Relaxed structures: Zr2PtSi2

Films of Zr2PtSi2 with (100) faces were cut to different thicknesses. Each has the bulk's composition, and bare surfaces. Indices refer to the conventional cell of the ordered crystal (Immm). The in-plane lattice was held at the bulk's, and all atoms relaxed.

The (100) surface of Zr2PtSi2 (Immm), 3.8 Å film, relaxed in r2SCAN:
10
Lattice="8.2678 0 0 0 5.3909 0 0 0 14.8932" pbc="T T F"
Pt 0 0 6.456
Si 4.134 1.29 6.468
Si 4.134 4.101 6.468
Zr 1.688 2.695 6.767
Zr 6.58 2.695 6.767
Zr 2.446 0 8.126
Zr 5.822 0 8.126
Si 0 1.405 8.425
Pt 4.134 2.695 8.437
Si 0 3.986 8.425

The (100) surface of Zr2PtSi2 (Immm), 3.8 Å film, relaxed in PBEsol:
10
Lattice="8.1923 0 0 0 5.3556 0 0 0 14.8932" pbc="T T F"
Si 4.096 1.281 6.419
Si 4.096 4.074 6.419
Pt 0 0 6.498
Zr 1.667 2.678 6.793
Zr 6.526 2.678 6.793
Zr 2.43 0 8.1
Zr 5.763 0 8.1
Pt 4.096 2.678 8.395
Si 0 1.397 8.474
Si 0 3.959 8.474

The (100) surface of Zr2PtSi2 (Immm), 5.7 Å film, relaxed in r2SCAN:
15
Lattice="8.2678 0 0 0 5.3909 0 0 0 16.7864" pbc="T T F"
Si 4.134 1.214 6.461
Si 4.134 4.176 6.461
Pt 0 0 6.604
Zr 1.722 2.695 6.647
Zr 6.546 2.695 6.647
Zr 2.463 0 8.393
Zr 5.805 0 8.393
Si 0 1.534 8.393
Pt 4.134 2.695 8.393
Si 0 3.857 8.393
Zr 1.722 2.695 10.14
Zr 6.546 2.695 10.14
Pt 0 0 10.183
Si 4.134 1.214 10.325
Si 4.134 4.176 10.325

The (100) surface of Zr2PtSi2 (Immm), 5.7 Å film, relaxed in PBEsol:
15
Lattice="8.1923 0 0 0 5.3556 0 0 0 16.7864" pbc="T T F"
Si 4.096 1.212 6.462
Si 4.096 4.144 6.462
Pt 0 0 6.599
Zr 1.699 2.678 6.658
Zr 6.493 2.678 6.658
Zr 2.436 0 8.393
Zr 5.756 0 8.393
Si 0 1.517 8.393
Pt 4.096 2.678 8.393
Si 0 3.838 8.393
Zr 1.699 2.678 10.128
Zr 6.493 2.678 10.128
Pt 0 0 10.187
Si 4.096 1.212 10.324
Si 4.096 4.144 10.324

The (100) surface of Zr2PtSi2 (Immm), 7.6 Å film, relaxed in r2SCAN:
20
Lattice="8.2678 0 0 0 5.3909 0 0 0 18.6796" pbc="T T F"
Pt 0 0 6.491
Si 4.134 1.264 6.501
Si 4.134 4.127 6.501
Zr 1.721 2.695 6.593
Zr 6.546 2.695 6.593
Si 0 1.52 8.336
Si 0 3.871 8.336
Zr 2.451 0 8.37
Zr 5.817 0 8.37
Pt 4.134 2.695 8.516
Pt 0 0 10.163
Si 4.134 1.176 10.344
Zr 1.683 2.695 10.309
Zr 6.585 2.695 10.309
Si 4.134 4.215 10.344
Zr 2.413 0 12.087
Zr 5.855 0 12.087
Si 0 1.431 12.179
Pt 4.134 2.695 12.188
Si 0 3.96 12.179

The (100) surface of Zr2PtSi2 (Immm), 7.6 Å film, relaxed in PBEsol:
20
Lattice="8.1923 0 0 0 5.3556 0 0 0 18.6796" pbc="T T F"
Pt 0 0 6.504
Si 4.096 1.254 6.495
Si 4.096 4.102 6.495
Zr 1.689 2.678 6.602
Zr 6.503 2.678 6.602
Zr 2.425 0 8.368
Zr 5.768 0 8.368
Si 0 1.506 8.356
Si 0 3.849 8.356
Pt 4.096 2.678 8.497
Pt 0 0 10.183
Si 4.096 1.172 10.324
Zr 1.672 2.678 10.312
Zr 6.521 2.678 10.312
Si 4.096 4.184 10.324
Zr 2.407 0 12.078
Zr 5.785 0 12.078
Si 0 1.424 12.185
Pt 4.096 2.678 12.175
Si 0 3.932 12.185
